Relaxed structures: Zr5Te4

In Zr5Te4, a fraction x of the Te atoms was replaced by S. Every composition used one cell of 9 atoms with 4 of these sites, and the atoms and the lattice relaxed.

Zr5Te3S (Cm), relaxed in PBEsol (VASP):
{"group": "Cm", "cell": {"a": 14.907, "b": 3.721, "c": 10.313, "beta": 133.32}, "sites": [["S", "2a", 0.2528, 0.5, 0.8084], ["Te", "2a", 0.0446, 0, 0.3424], ["Te", "2a", 0.2738, 0, 0.2205], ["Te", "2a", 0.4438, 0.5, 0.6528], ["Zr", "2a", 0.0002, 0, 0.9993], ["Zr", "2a", 0.1335, 0.5, 0.9235], ["Zr", "2a", 0.1835, 0.5, 0.3207], ["Zr", "2a", 0.305, 0, 0.6825], ["Zr", "2a", 0.3628, 0, 0.0499]]}

Zr5Te2S2 (C2/m), relaxed in PBEsol (VASP):
{"group": "C2/m", "cell": {"a": 14.509, "b": 3.658, "c": 9.825, "beta": 131.39}, "sites": [["S", "4i", 0.2422, 0, 0.1815], ["Te", "4i", 0.0501, 0, 0.3579], ["Zr", "2a", 0, 0, 0], ["Zr", "4i", 0.1368, 0.5, 0.9318], ["Zr", "4i", 0.1885, 0.5, 0.3144]]}

Zr5TeS3 (Cm), relaxed in PBEsol (VASP):
{"group": "Cm", "cell": {"a": 14.426, "b": 3.579, "c": 9.891, "beta": 132.73}, "sites": [["S", "2a", 0.2457, 0, 0.1789], ["S", "2a", 0.2498, 0.5, 0.8039], ["S", "2a", 0.4452, 0.5, 0.6751], ["Te", "2a", 0.0531, 0, 0.3547], ["Zr", "2a", 0.0012, 0, 0.002], ["Zr", "2a", 0.1251, 0.5, 0.9144], ["Zr", "2a", 0.2025, 0.5, 0.327], ["Zr", "2a", 0.3165, 0, 0.6833], ["Zr", "2a", 0.3609, 0, 0.0607]]}
